Computed properties of Ga3Nb3N8 (P-6)

The starting structure is that of Ge3N4 (P6_3/m), with Ge replaced by equal parts of Ga and Nb in one ordered arrangement.

Structure relaxed by LDA in the program VASP. Also run on that structure: the hybrid HSE06@PBE (GPAW) and PBE (GPAW). Relaxed separately: the machine-learned potential SevenNet-l3i5.

Computing times, on virtual CPUs of a shared server
Method | k-points | One run
LDA (VASP) | 4×4×8 | not given
PBE (GPAW) | 4×4×8 | 7 min on 2 CPUs
HSE06@PBE (GPAW) | 2×2×4 | 1.8 min on 4 CPUs
SevenNet-l3i5 | n/a | 1.3 s on 1 CPU
One run is the wall time to compute the 14-atom cell from scratch, at fixed geometry with those k-points, plus any analysis of its bands, orbitals and charges, which differs between methods.

The HSE06@PBE k-mesh misses a band edge, which was reached by a step of 0.33 eV along the LDA bands. In LDA, the conduction edge lies off the points of symmetry and was only roughly located, which at times puts the electron mass 10% or more off.

Band gap (eV): LDA gives 0.47, HSE06@PBE gives 1.99, PBE gives 0.57
Formation energy (eV/atom): LDA gives −0.810, SevenNet-l3i5 gives −0.493
Volume per atom (Å³): LDA gives 14.07, SevenNet-l3i5 gives 15.03
Bulk modulus (GPa): SevenNet-l3i5 gives 131
Harmonic-mean electron mass (m_e): LDA gives 0.866
Harmonic-mean hole mass (m_e): LDA gives 1.14

In LDA the gap is indirect; the valence edge is mainly N p; the conduction edge is mainly Nb d.

At 0 K, SevenNet-l3i5 finds no imaginary vibration in a supercell of 56 atoms.

data_Ga3Nb3N8
_symmetry_space_group_name_H-M 'P-6'
_symmetry_Int_Tables_number 174
_cell_length_a 8.343
_cell_length_b 8.343
_cell_length_c 3.267
_cell_angle_alpha 90
_cell_angle_beta 90
_cell_angle_gamma 120
loop_
_atom_site_label
_atom_site_fract_x
_atom_site_fract_y
_atom_site_fract_z
N1 0.3333 0.6667 0.5
N2 0.6667 0.3333 0
N3 0.3291 0.3088 0.5
N4 0.0198 0.315 0
Ga1 0.42 0.2529 0
Nb1 0.1615 0.3957 0.5

Nb has 4 N at 1.87 to 1.98 Å; Ga has 4 N at 1.82 to 1.97 Å.